Relaxed structures: MgPt2Zn2Ga2

Films of MgPt2Zn2Ga2 with (11-20) faces were cut to different thicknesses. Each has the bulk's composition, and bare surfaces. Indices refer to the conventional cell of the ordered crystal (R-3m). The in-plane lattice was held at the bulk's, and all atoms relaxed.

The (11-20) surface of MgPt2Zn2Ga2 (R-3m), 4.3 Å film, relaxed in r2SCAN:
14
Lattice="7.2872 0.0105 0 -2.583 7.0409 0 0 0 15.1597" pbc="T T F"
Ga 6.022 0.51 6.135
Ga -1.318 6.542 6.135
Mg -1.292 3.52 6.304
Zn 3.271 2.684 6.762
Zn 1.434 4.367 6.762
Pt 0.828 1.87 6.976
Pt 3.876 5.181 6.976
Pt 5.168 1.661 8.184
Pt -0.463 5.391 8.184
Zn 2.725 0.847 8.397
Zn 1.979 6.204 8.397
Mg 0 0 8.856
Ga -0.026 3.021 9.024
Ga 4.73 4.03 9.024

The (11-20) surface of MgPt2Zn2Ga2 (R-3m), 4.3 Å film, relaxed in PBEsol:
14
Lattice="7.2385 -0.0013 0 -2.5771 7.0249 0 0 0 15.1597" pbc="T T F"
Ga 5.96 0.484 6.133
Ga -1.299 6.539 6.133
Mg -1.289 3.512 6.293
Zn 3.246 2.665 6.759
Zn 1.416 4.358 6.759
Pt 0.808 1.865 6.969
Pt 3.853 5.158 6.969
Pt 5.142 1.646 8.191
Pt -0.481 5.378 8.191
Zn 2.704 0.846 8.401
Zn 1.957 6.178 8.401
Mg 0 0 8.867
Ga -0.01 3.027 9.027
Ga 4.672 3.997 9.027

The (11-20) surface of MgPt2Zn2Ga2 (R-3m), 6.5 Å film, relaxed in r2SCAN:
21
Lattice="7.2872 0.0105 0 -2.583 7.0409 0 0 0 17.3194" pbc="T T F"
Mg -1.292 3.52 6.134
Ga 5.821 0.681 6.34
Ga -1.117 6.37 6.34
Pt 0.929 1.791 6.646
Pt 3.775 5.26 6.646
Zn 3.327 2.633 6.737
Zn 1.377 4.419 6.737
Mg 0 0 8.66
Zn 2.566 0.909 8.66
Pt 4.991 1.706 8.66
Ga 0.029 2.842 8.66
Ga 4.675 4.209 8.66
Pt -0.286 5.345 8.66
Zn 2.139 6.142 8.66
Zn 3.327 2.633 10.583
Zn 1.377 4.419 10.583
Pt 0.929 1.791 10.673
Pt 3.775 5.26 10.673
Ga 5.821 0.681 10.979
Ga -1.117 6.37 10.979
Mg -1.292 3.52 11.185

The (11-20) surface of MgPt2Zn2Ga2 (R-3m), 6.5 Å film, relaxed in PBEsol:
21
Lattice="7.2385 -0.0013 0 -2.5771 7.0249 0 0 0 17.3194" pbc="T T F"
Mg -1.289 3.512 6.123
Ga 5.765 0.661 6.346
Ga -1.104 6.362 6.346
Pt 0.911 1.788 6.643
Pt 3.75 5.236 6.643
Zn 3.305 2.616 6.744
Zn 1.357 4.408 6.744
Mg 0 0 8.66
Zn 2.54 0.914 8.66
Pt 4.964 1.682 8.66
Ga 0.031 2.847 8.66
Ga 4.63 4.176 8.66
Pt -0.303 5.341 8.66
Zn 2.121 6.11 8.66
Zn 3.305 2.616 10.576
Zn 1.357 4.408 10.576
Pt 0.911 1.788 10.677
Pt 3.75 5.236 10.677
Ga 5.765 0.661 10.974
Ga -1.104 6.362 10.974
Mg -1.289 3.512 11.196

The (11-20) surface of MgPt2Zn2Ga2 (R-3m), 8.6 Å film, relaxed in r2SCAN:
28
Lattice="7.2872 0.0105 0 -2.583 7.0409 0 0 0 19.4791" pbc="T T F"
Ga 5.838 0.698 6.301
Ga -1.134 6.353 6.301
Mg -1.292 3.52 6.353
Pt 0.937 1.756 6.653
Zn 3.319 2.638 6.68
Zn 1.385 4.413 6.68
Pt 3.767 5.296 6.653
Mg 0 0 8.604
Zn 2.602 0.91 8.623
Pt 5.004 1.777 8.6
Pt -0.3 5.274 8.6
Zn 2.102 6.142 8.623
Ga 0.266 2.826 8.742
Ga 4.438 4.225 8.742
Ga 5.73 0.705 10.737
Ga -1.026 6.347 10.737
Pt 0.991 1.754 10.879
Zn 3.393 2.621 10.856
Mg -1.292 3.52 10.875
Zn 1.311 4.43 10.856
Pt 3.713 5.298 10.879
Zn 2.677 0.893 12.799
Pt 5.058 1.775 12.826
Pt -0.354 5.276 12.826
Zn 2.027 6.159 12.799
Mg 0 0 13.126
Ga 0.158 2.833 13.178
Ga 4.546 4.219 13.178

The (11-20) surface of MgPt2Zn2Ga2 (R-3m), 8.6 Å film, relaxed in PBEsol:
28
Lattice="7.2385 -0.0013 0 -2.5771 7.0249 0 0 0 19.4791" pbc="T T F"
Ga 5.779 0.677 6.311
Mg -1.289 3.512 6.348
Ga -1.118 6.347 6.311
Pt 0.918 1.753 6.65
Zn 3.293 2.623 6.689
Zn 1.368 4.401 6.689
Pt 3.743 5.271 6.65
Mg 0 0 8.608
Zn 2.581 0.915 8.636
Pt 4.982 1.762 8.592
Pt -0.321 5.262 8.592
Zn 2.08 6.109 8.636
Ga 0.272 2.825 8.745
Ga 4.389 4.199 8.745
Ga 5.678 0.687 10.734
Ga -1.016 6.337 10.734
Zn 3.369 2.596 10.844
Zn 1.292 4.427 10.844
Pt 0.967 1.75 10.887
Mg -1.289 3.512 10.871
Pt 3.694 5.274 10.887
Zn 2.656 0.889 12.79
Pt 5.032 1.758 12.829
Pt -0.37 5.265 12.829
Zn 2.005 6.135 12.79
Mg 0 0 13.131
Ga 0.171 2.834 13.168
Ga 4.49 4.189 13.168

The (11-20) surface of MgPt2Zn2Ga2 (R-3m), 10.8 Å film, relaxed in r2SCAN:
35
Lattice="7.2872 0.0105 0 -2.583 7.0409 0 0 0 21.6388" pbc="T T F"
Mg -1.292 3.52 6.313
Ga 5.827 0.703 6.354
Ga -1.122 6.349 6.354
Pt 0.937 1.752 6.614
Pt 3.767 5.3 6.614
Zn 3.33 2.632 6.658
Zn 1.374 4.419 6.658
Zn 2.593 0.911 8.596
Pt 4.997 1.79 8.64
Pt -0.293 5.262 8.64
Zn 2.111 6.14 8.596
Mg 0 0 8.712
Ga 0.268 2.811 8.697
Ga 4.436 4.24 8.697
Ga 5.542 0.701 10.819
Pt 1.022 1.714 10.819
Zn 3.398 2.579 10.819
Mg -1.292 3.52 10.819
Zn 1.306 4.473 10.819
Pt 3.682 5.337 10.819
Ga -0.838 6.351 10.819
Mg 0 0 12.927
Ga 0.268 2.811 12.942
Ga 4.436 4.24 12.942
Zn 2.593 0.911 13.043
Pt 4.997 1.79 12.999
Pt -0.293 5.262 12.999
Zn 2.111 6.14 13.043
Pt 0.937 1.752 15.025
Zn 3.33 2.632 14.981
Zn 1.374 4.419 14.981
Pt 3.767 5.3 15.025
Ga 5.827 0.703 15.285
Mg -1.292 3.52 15.325
Ga -1.122 6.349 15.285

The (11-20) surface of MgPt2Zn2Ga2 (R-3m), 10.8 Å film, relaxed in PBEsol:
35
Lattice="7.2385 -0.0013 0 -2.5771 7.0249 0 0 0 21.6388" pbc="T T F"
Mg -1.289 3.512 6.299
Ga 5.767 0.685 6.359
Ga -1.106 6.338 6.359
Pt 0.921 1.747 6.612
Pt 3.74 5.277 6.612
Zn 3.308 2.617 6.665
Zn 1.353 4.407 6.665
Zn 2.574 0.914 8.61
Pt 4.976 1.773 8.638
Pt -0.315 5.251 8.638
Zn 2.087 6.11 8.61
Mg 0 0 8.703
Ga 0.27 2.812 8.696
Ga 4.392 4.212 8.696
Ga 5.503 0.686 10.819
Pt 0.994 1.708 10.819
Zn 3.369 2.558 10.819
Mg -1.289 3.512 10.819
Zn 1.292 4.465 10.819
Pt 3.667 5.315 10.819
Ga -0.841 6.338 10.819
Mg 0 0 12.935
Ga 0.27 2.812 12.942
Ga 4.392 4.212 12.942
Zn 2.574 0.914 13.028
Pt 4.976 1.773 13.001
Pt -0.315 5.251 13.001
Zn 2.087 6.11 13.028
Pt 0.921 1.747 15.027
Zn 3.308 2.617 14.973
Zn 1.353 4.407 14.973
Pt 3.74 5.277 15.027
Ga 5.767 0.685 15.28
Mg -1.289 3.512 15.339
Ga -1.106 6.338 15.28
